Relaxed structures: TaNbO5

Biaxial strain was applied to TaNbO5 in the (010) plane. Positive strain is tensile. Indices refer to the conventional cell of the ordered crystal (Pmn21). The atoms and the rest of the lattice relaxed, so that the only stress is the imposed one.

TaNbO5 (Pmn21), -1.5% biaxial strain in the (010) plane, relaxed in PBEsol (VASP):
{"group": "Pmn2_1", "cell": {"a": 3.776, "b": 3.939, "c": 12.761}, "sites": [["Nb", "2a", 0, 0.9289, 0.8542], ["O", "2a", 0, 0.0059, 0.6848], ["O", "2a", 0, 0.0068, 0.3149], ["O", "2a", 0, 0.4756, 0.8506], ["O", "2a", 0, 0.4758, 0.1483], ["O", "2a", 0, 0.9851, 0.9996], ["Ta", "2a", 0, 0.9419, 0.1477]]}

TaNbO5 (Pmn21), -0.75% biaxial strain in the (010) plane, relaxed in PBEsol (VASP):
{"group": "Pmn2_1", "cell": {"a": 3.805, "b": 3.918, "c": 12.858}, "sites": [["Nb", "2a", 0, 0.939, 0.8546], ["O", "2a", 0, 0.0047, 0.6848], ["O", "2a", 0, 0.0053, 0.3148], ["O", "2a", 0, 0.4815, 0.8502], ["O", "2a", 0, 0.4816, 0.1483], ["O", "2a", 0, 0.9882, 0.9997], ["Ta", "2a", 0, 0.9536, 0.1477]]}

TaNbO5 (Pmn21), +0.75% biaxial strain in the (010) plane, relaxed in PBEsol (VASP):
{"group": "Pmn2_1", "cell": {"a": 3.863, "b": 3.886, "c": 13.052}, "sites": [["Nb", "2a", 0, 0.9561, 0.8556], ["O", "2a", 0, 0.0027, 0.3146], ["O", "2a", 0, 0.0032, 0.6846], ["O", "2a", 0, 0.4899, 0.148], ["O", "2a", 0, 0.4906, 0.8492], ["O", "2a", 0, 0.9924, 0.9998], ["Ta", "2a", 0, 0.9737, 0.1482]]}

TaNbO5 (Pmn21), +1.5% biaxial strain in the (010) plane, relaxed in PBEsol (VASP):
{"group": "Pmn2_1", "cell": {"a": 3.891, "b": 3.872, "c": 13.149}, "sites": [["Nb", "2a", 0, 0.9635, 0.8565], ["O", "2a", 0, 0.0015, 0.3144], ["O", "2a", 0, 0.0027, 0.6844], ["O", "2a", 0, 0.4928, 0.1474], ["O", "2a", 0, 0.4942, 0.8485], ["O", "2a", 0, 0.9939, 0.9999], ["Ta", "2a", 0, 0.9825, 0.1489]]}

TaNbO5 (Pmn21), +1.5% biaxial strain in the (010) plane, other dimensions held, relaxed in PBEsol (VASP):
{"group": "Pmn2_1", "cell": {"a": 3.891, "b": 3.901, "c": 13.149}, "sites": [["Nb", "2a", 0, 0.9575, 0.856], ["O", "2a", 0, 0.0022, 0.3141], ["O", "2a", 0, 0.0035, 0.6845], ["O", "2a", 0, 0.4915, 0.1477], ["O", "2a", 0, 0.4939, 0.8496], ["O", "2a", 0, 0.9928, 0.9998], ["Ta", "2a", 0, 0.9742, 0.1483]]}
